Relaxed structures: AgCuIn2Te4

Films of AgCuIn2Te4 with (100) faces were cut to different thicknesses. Each has the bulk's composition, and bare surfaces. Indices refer to the conventional cell of the ordered crystal (I-42m). On the tetragonal axes of the simpler crystal in which Cu and Ag aren't told apart, (100) is of the type {110}. The in-plane lattice was held at the bulk's, and all atoms relaxed.

AgCuIn2Te4 (I-42m), relaxed in HSE06:
{"group": "I-42m", "cell": {"a": 6.365, "c": 12.743}, "sites": [["Ag", "2a", 0, 0, 0], ["Cu", "2b", 0, 0, 0.5], ["In", "4d", 0, 0.5, 0.25], ["Te", "8i", 0.2376, 0.2376, 0.6168]]}

The (100) surface of AgCuIn2Te4 (I-42m), 6.3 Å film, relaxed in HSE06:
16
Lattice="12.7421 0 0 0 6.3662 0 0 0 19.1586" pbc="T T F"
Te 11.234 1.755 6.057
Te 1.508 4.611 6.057
Cu 0 3.183 7.541
In 10.182 0.563 8.124
In 2.56 5.803 8.124
Ag 6.371 3.183 8.866
Te 1.653 1.851 9.339
Te 11.089 4.515 9.339
Te 8.024 1.332 9.82
Te 4.718 5.034 9.82
Ag 0 0 10.293
In 3.811 2.62 11.035
In 8.931 3.746 11.035
Cu 6.371 0 11.618
Te 4.863 1.428 13.102
Te 7.879 4.938 13.102

The (100) surface of AgCuIn2Te4 (I-42m), 6.3 Å film, relaxed in PBEsol:
16
Lattice="12.5059 0 0 0 6.3206 0 0 0 19.1586" pbc="T T F"
Te 11.163 1.722 6.059
Te 1.343 4.599 6.059
Cu 0 3.16 7.625
In 10.071 0.567 8.142
In 2.435 5.754 8.142
Ag 6.253 3.16 9.143
Te 1.631 1.924 9.289
Te 10.875 4.397 9.289
Te 7.884 1.237 9.869
Te 4.622 5.084 9.869
Ag 0 0 10.015
In 3.818 2.593 11.017
In 8.688 3.727 11.017
Cu 6.253 0 11.534
Te 4.91 1.438 13.1
Te 7.596 4.882 13.1

The (100) surface of AgCuIn2Te4 (I-42m), 6.3 Å film, relaxed in r2SCAN:
16
Lattice="12.6602 0 0 0 6.3705 0 0 0 19.1586" pbc="T T F"
Te 11.222 1.76 6.056
Te 1.438 4.61 6.056
Cu 0 3.185 7.582
In 10.154 0.54 8.117
In 2.506 5.83 8.117
Ag 6.33 3.185 9.042
Te 1.646 1.913 9.314
Te 11.014 4.458 9.314
Te 7.976 1.272 9.844
Te 4.684 5.098 9.844
Ag 0 0 10.116
In 3.824 2.645 11.042
In 8.836 3.726 11.042
Cu 6.33 0 11.577
Te 4.892 1.425 13.102
Te 7.768 4.945 13.102

The (100) surface of AgCuIn2Te4 (I-42m), 9.5 Å film, relaxed in HSE06:
24
Lattice="12.7421 0 0 0 6.3662 0 0 0 22.3192" pbc="T T F"
Te 11.164 1.838 6.102
Te 1.578 4.528 6.102
Cu 0 3.183 7.616
In 10.296 0.396 8.092
In 2.446 5.97 8.092
Ag 6.371 3.183 8.66
Te 1.406 1.774 9.463
Te 11.337 4.592 9.463
Te 8.017 1.357 9.621
Te 4.725 5.009 9.621
Ag 0 0 11.16
Cu 6.371 0 11.16
In 3.195 3.183 11.16
In 9.547 3.183 11.16
Te 4.725 1.357 12.698
Te 8.017 5.009 12.698
Te 11.337 1.774 12.856
Te 1.406 4.592 12.856
Ag 6.371 3.183 13.659
In 2.446 0.396 14.227
In 10.296 5.97 14.227
Cu 0 3.183 14.703
Te 1.578 1.838 16.217
Te 11.164 4.528 16.217

The (100) surface of AgCuIn2Te4 (I-42m), 9.5 Å film, relaxed in PBEsol:
24
Lattice="12.5059 0 0 0 6.3206 0 0 0 22.3192" pbc="T T F"
Te 11.018 1.885 6.13
Te 1.488 4.435 6.13
Cu 0 3.16 7.718
In 10.144 0.395 8.091
In 2.362 5.925 8.091
Ag 6.253 3.16 8.823
Te 1.321 1.766 9.474
Te 11.185 4.554 9.474
Te 7.852 1.293 9.63
Te 4.654 5.028 9.63
Ag 0 0 11.16
Cu 6.253 0 11.16
In 3.151 3.16 11.16
In 9.355 3.16 11.16
Te 4.654 1.293 12.689
Te 7.852 5.028 12.689
Te 11.185 1.766 12.845
Te 1.321 4.554 12.845
Ag 6.253 3.16 13.496
In 2.362 0.395 14.229
In 10.144 5.925 14.229
Cu 0 3.16 14.602
Te 1.488 1.885 16.189
Te 11.018 4.435 16.189

The (100) surface of AgCuIn2Te4 (I-42m), 9.5 Å film, relaxed in r2SCAN:
24
Lattice="12.6602 0 0 0 6.3705 0 0 0 22.3192" pbc="T T F"
Te 11.128 1.878 6.108
Te 1.533 4.492 6.108
Cu 0 3.185 7.664
In 10.238 0.392 8.069
In 2.422 5.979 8.069
Ag 6.33 3.185 8.756
Te 1.375 1.778 9.452
Te 11.285 4.592 9.452
Te 7.953 1.322 9.623
Te 4.707 5.049 9.623
Ag 0 0 11.16
Cu 6.33 0 11.16
In 3.184 3.185 11.16
In 9.476 3.185 11.16
Te 4.707 1.322 12.696
Te 7.953 5.049 12.696
Te 11.285 1.778 12.867
Te 1.375 4.592 12.867
Ag 6.33 3.185 13.563
In 2.422 0.392 14.25
In 10.238 5.979 14.25
Cu 0 3.185 14.655
Te 1.533 1.878 16.211
Te 11.128 4.492 16.211

The (100) surface of AgCuIn2Te4 (I-42m), 12.6 Å film, relaxed in HSE06:
32
Lattice="12.7421 0 0 0 6.3662 0 0 0 25.4797" pbc="T T F"
Te 11.178 1.795 6.061
Te 1.564 4.571 6.061
Cu 0 3.183 7.538
In 10.264 0.438 8.091
In 2.478 5.928 8.091
Ag 6.371 3.183 8.734
Te 1.43 1.791 9.388
Te 11.312 4.575 9.388
Te 8.044 1.365 9.675
Te 4.698 5.002 9.675
Ag 0 0 10.993
Cu 6.371 0 11.203
In 3.18 3.102 11.174
In 9.562 3.264 11.174
Te 4.914 1.53 12.719
Te 7.828 4.836 12.719
Te 11.285 1.653 12.76
Te 1.457 4.713 12.76
In 9.551 0.081 14.306
Cu 0 3.183 14.277
In 3.191 6.286 14.306
Ag 6.371 3.183 14.486
Te 1.673 1.818 15.805
Te 11.069 4.548 15.805
Te 7.801 1.392 16.092
Te 4.941 4.974 16.092
Ag 0 0 16.746
In 3.893 2.745 17.389
In 8.849 3.621 17.389
Cu 6.371 0 17.942
Te 4.807 1.388 19.419
Te 7.935 4.978 19.419

The (100) surface of AgCuIn2Te4 (I-42m), 12.6 Å film, relaxed in PBEsol:
32
Lattice="12.5059 0 0 0 6.3206 0 0 0 25.4797" pbc="T T F"
Te 11.047 1.784 6.099
Te 1.458 4.537 6.099
Cu 0 3.16 7.611
In 10.107 0.441 8.135
In 2.399 5.879 8.135
Ag 6.253 3.16 8.977
Te 1.374 1.824 9.378
Te 11.132 4.497 9.378
Te 7.873 1.277 9.736
Te 4.633 5.044 9.736
Ag 0 0 10.897
In 3.136 3.098 11.199
In 9.369 3.223 11.199
Cu 6.253 0 11.284
Te 11.148 1.604 12.719
Te 1.358 4.717 12.719
Te 4.895 1.557 12.761
Te 7.611 4.764 12.761
Cu 0 3.16 14.196
In 9.389 0.062 14.281
In 3.116 6.258 14.281
Ag 6.253 3.16 14.582
Te 1.62 1.883 15.744
Te 10.886 4.437 15.744
Te 7.627 1.337 16.101
Te 4.879 4.984 16.101
Ag 0 0 16.502
In 3.854 2.719 17.345
In 8.652 3.601 17.345
Cu 6.253 0 17.869
Te 4.794 1.376 19.381
Te 7.711 4.944 19.381

The (100) surface of AgCuIn2Te4 (I-42m), 12.6 Å film, relaxed in r2SCAN:
32
Lattice="12.6602 0 0 0 6.3705 0 0 0 25.4797" pbc="T T F"
Te 11.145 1.818 6.061
Te 1.515 4.552 6.061
Cu 0 3.185 7.57
In 10.201 0.434 8.073
In 2.459 5.936 8.073
Ag 6.33 3.185 8.874
Te 1.416 1.812 9.358
Te 11.244 4.559 9.358
Te 7.981 1.314 9.696
Te 4.679 5.056 9.696
Ag 0 0 10.929
Cu 6.33 0 11.24
In 3.168 3.116 11.177
In 9.493 3.254 11.177
Te 4.921 1.546 12.734
Te 11.251 1.639 12.746
Te 1.409 4.731 12.746
Te 7.739 4.824 12.734
Cu 0 3.185 14.239
In 9.498 0.069 14.302
In 3.162 6.301 14.302
Ag 6.33 3.185 14.55
Te 1.651 1.871 15.784
Te 11.01 4.499 15.784
Te 7.746 1.374 16.121
Te 4.914 4.997 16.121
Ag 0 0 16.606
In 3.871 2.751 17.407
In 8.79 3.62 17.407
Cu 6.33 0 17.91
Te 4.815 1.367 19.419
Te 7.846 5.003 19.419

The (100) surface of AgCuIn2Te4 (I-42m), 15.8 Å film, relaxed in HSE06:
40
Lattice="12.7421 0 0 0 6.3662 0 0 0 28.6403" pbc="T T F"
Te 11.181 1.804 6.057
Te 1.561 4.562 6.057
Cu 0 3.183 7.549
In 10.281 0.423 8.077
In 2.461 5.943 8.077
Ag 6.371 3.183 8.681
Te 1.408 1.783 9.404
Te 11.334 4.583 9.404
Te 8.043 1.371 9.633
Te 4.699 4.995 9.633
Ag 0 0 11.054
Cu 6.371 0 11.141
In 3.168 3.13 11.156
In 9.574 3.236 11.156
Te 4.894 1.507 12.662
Te 7.848 4.859 12.662
Te 11.265 1.662 12.795
Te 1.478 4.705 12.795
In 3.167 0 14.32
In 9.576 0 14.32
Cu 0 3.183 14.32
Ag 6.371 3.183 14.32
Te 1.478 1.662 15.846
Te 11.265 4.705 15.846
Te 7.848 1.507 15.978
Te 4.894 4.859 15.978
Cu 6.371 0 17.499
In 9.574 3.13 17.484
In 3.168 3.236 17.484
Ag 0 0 17.586
Te 4.699 1.371 19.007
Te 8.043 4.995 19.007
Te 11.334 1.783 19.236
Te 1.408 4.583 19.236
Ag 6.371 3.183 19.96
In 2.461 0.423 20.563
In 10.281 5.943 20.563
Cu 0 3.183 21.091
Te 1.561 1.804 22.583
Te 11.181 4.562 22.583

The (100) surface of AgCuIn2Te4 (I-42m), 15.8 Å film, relaxed in PBEsol:
40
Lattice="12.5059 0 0 0 6.3206 0 0 0 28.6403" pbc="T T F"
Te 11.042 1.833 6.102
Te 1.464 4.488 6.102
Cu 0 3.16 7.661
In 10.123 0.421 8.102
In 2.383 5.899 8.102
Ag 6.253 3.16 8.897
Te 1.329 1.784 9.425
Te 11.177 4.537 9.425
Te 7.882 1.299 9.68
Te 4.624 5.021 9.68
Ag 0 0 11.054
Cu 6.253 0 11.183
In 3.111 3.119 11.178
In 9.395 3.201 11.178
Te 4.851 1.5 12.677
Te 7.654 4.821 12.677
Te 11.118 1.647 12.802
Te 1.388 4.673 12.802
In 3.1 0 14.32
In 9.406 0 14.32
Cu 0 3.16 14.32
Ag 6.253 3.16 14.32
Te 1.388 1.647 15.838
Te 11.118 4.673 15.838
Te 7.654 1.5 15.963
Te 4.851 4.821 15.963
Cu 6.253 0 17.457
In 9.395 3.119 17.462
In 3.111 3.201 17.462
Ag 0 0 17.586
Te 4.624 1.299 18.96
Te 7.882 5.021 18.96
Te 11.177 1.784 19.215
Te 1.329 4.537 19.215
Ag 6.253 3.16 19.743
In 2.383 0.421 20.538
In 10.123 5.899 20.538
Cu 0 3.16 20.979
Te 1.464 1.833 22.538
Te 11.042 4.488 22.538

The (100) surface of AgCuIn2Te4 (I-42m), 15.8 Å film, relaxed in r2SCAN:
40
Lattice="12.6602 0 0 0 6.3705 0 0 0 28.6403" pbc="T T F"
Te 11.142 1.845 6.057
Te 1.518 4.525 6.057
Cu 0 3.185 7.593
In 10.219 0.417 8.047
In 2.441 5.953 8.047
Ag 6.33 3.185 8.801
Te 1.381 1.789 9.384
Te 11.279 4.582 9.384
Te 7.984 1.328 9.64
Te 4.676 5.043 9.64
Ag 0 0 11.037
In 3.15 3.14 11.149
In 9.51 3.23 11.149
Cu 6.33 0 11.154
Te 4.888 1.506 12.656
Te 7.772 4.864 12.656
Te 11.222 1.669 12.799
Te 1.438 4.702 12.799
In 3.144 0 14.32
In 9.517 0 14.32
Cu 0 3.185 14.32
Ag 6.33 3.185 14.32
Te 1.438 1.669 15.842
Te 11.222 4.702 15.842
Te 7.772 1.506 15.984
Te 4.888 4.864 15.984
Cu 6.33 0 17.486
In 9.51 3.14 17.491
In 3.15 3.23 17.491
Ag 0 0 17.603
Te 4.676 1.328 19
Te 7.984 5.043 19
Te 11.279 1.789 19.257
Te 1.381 4.582 19.257
Ag 6.33 3.185 19.84
In 2.441 0.417 20.593
In 10.219 5.953 20.593
Cu 0 3.185 21.047
Te 1.518 1.845 22.583
Te 11.142 4.525 22.583
